Relaxed structures: TaW2

In TaW2, every Ta atom was replaced by Nb or Hf. Each began in the structure of TaW2, and the atoms and the lattice relaxed within its symmetry.

TaW2 (Fd-3m), relaxed in r2SCAN-L (VASP):
{"group": "Fd-3m", "origin": 2, "cell": {"a": 7.482}, "sites": [["Ta", "8a", 0.125, 0.125, 0.125], ["W", "16d", 0, 0, 0.5]]}

TaW2 (Fd-3m), relaxed in r2SCAN+rVV10 (VASP):
{"group": "Fd-3m", "origin": 2, "cell": {"a": 7.452}, "sites": [["Ta", "8a", 0.125, 0.125, 0.125], ["W", "16d", 0, 0, 0.5]]}

NbW2 (Fd-3m), relaxed in r2SCAN (VASP):
{"group": "Fd-3m", "origin": 2, "cell": {"a": 7.484}, "sites": [["Nb", "8a", 0.125, 0.125, 0.125], ["W", "16d", 0, 0, 0.5]]}

NbW2 (Fd-3m), relaxed in PBEsol (GPAW):
{"group": "Fd-3m", "origin": 2, "cell": {"a": 7.435}, "sites": [["Nb", "8a", 0.125, 0.125, 0.125], ["W", "16d", 0, 0, 0.5]]}

NbW2 (Fd-3m), relaxed in r2SCAN-L (VASP):
{"group": "Fd-3m", "origin": 2, "cell": {"a": 7.503}, "sites": [["Nb", "8a", 0.125, 0.125, 0.125], ["W", "16d", 0, 0, 0.5]]}

NbW2 (Fd-3m), relaxed in r2SCAN+rVV10 (VASP):
{"group": "Fd-3m", "origin": 2, "cell": {"a": 7.471}, "sites": [["Nb", "8a", 0.125, 0.125, 0.125], ["W", "16d", 0, 0, 0.5]]}

HfW2 (Fd-3m), relaxed in r2SCAN (VASP):
{"group": "Fd-3m", "origin": 2, "cell": {"a": 7.587}, "sites": [["Hf", "8a", 0.125, 0.125, 0.125], ["W", "16d", 0, 0, 0.5]]}

HfW2 (Fd-3m), relaxed in LDA (VASP):
{"group": "Fd-3m", "origin": 2, "cell": {"a": 7.487}, "sites": [["Hf", "8a", 0.125, 0.125, 0.125], ["W", "16d", 0, 0, 0.5]]}

HfW2 (Fd-3m), relaxed in r2SCAN-L (VASP):
{"group": "Fd-3m", "origin": 2, "cell": {"a": 7.605}, "sites": [["Hf", "8a", 0.125, 0.125, 0.125], ["W", "16d", 0, 0, 0.5]]}

HfW2 (Fd-3m), relaxed in r2SCAN+rVV10 (VASP):
{"group": "Fd-3m", "origin": 2, "cell": {"a": 7.574}, "sites": [["Hf", "8a", 0.125, 0.125, 0.125], ["W", "16d", 0, 0, 0.5]]}

HfW2 (Fd-3m), held on the lattice of TaW2, relaxed in r2SCAN (VASP):
{"group": "Fd-3m", "origin": 2, "cell": {"a": 7.465}, "sites": [["Hf", "8a", 0.125, 0.125, 0.125], ["W", "16d", 0, 0, 0.5]]}

HfW2 (Fd-3m), held on the lattice of TaW2, relaxed in PBEsol (GPAW):
{"group": "Fd-3m", "origin": 2, "cell": {"a": 7.422}, "sites": [["Hf", "8a", 0.125, 0.125, 0.125], ["W", "16d", 0, 0, 0.5]]}

HfW2 (Fd-3m), held on the lattice of TaW2, relaxed in r2SCAN-L (VASP):
{"group": "Fd-3m", "origin": 2, "cell": {"a": 7.482}, "sites": [["Hf", "8a", 0.125, 0.125, 0.125], ["W", "16d", 0, 0, 0.5]]}

HfW2 (Fd-3m), held on the lattice of TaW2, relaxed in r2SCAN+rVV10 (VASP):
{"group": "Fd-3m", "origin": 2, "cell": {"a": 7.452}, "sites": [["Hf", "8a", 0.125, 0.125, 0.125], ["W", "16d", 0, 0, 0.5]]}
